Relaxed structures: Ba2PSbS6

In Ba2PSbS6, every S atom was replaced by O, Se or Te. Each began in the structure of Ba2PSbS6, and the atoms and the lattice relaxed within its symmetry.

Ba2PSbS6 (Fm-3m), unstable to distortion according to a learned potential, relaxed in LDA (VASP):
{"group": "Fm-3m", "cell": {"a": 9.656}, "sites": [["Ba", "8c", 0.25, 0.25, 0.25], ["P", "4b", 0, 0, 0.5], ["S", "24e", 0, 0, 0.2641], ["Sb", "4a", 0, 0, 0]]}

Ba2PSbO6 (Fm-3m), unstable to distortion according to a learned potential, relaxed in LDA (VASP):
{"group": "Fm-3m", "cell": {"a": 8.002}, "sites": [["Ba", "8c", 0.25, 0.25, 0.25], ["O", "24e", 0, 0, 0.2817], ["P", "4b", 0, 0, 0.5], ["Sb", "4a", 0, 0, 0]]}

Ba2PSbSe6 (Fm-3m), held on the lattice of Ba2PSbS6, relaxed in LDA (VASP):
{"group": "Fm-3m", "cell": {"a": 9.656}, "sites": [["Ba", "8c", 0.25, 0.25, 0.25], ["P", "4b", 0, 0, 0.5], ["Sb", "4a", 0, 0, 0], ["Se", "24e", 0, 0, 0.2616]]}
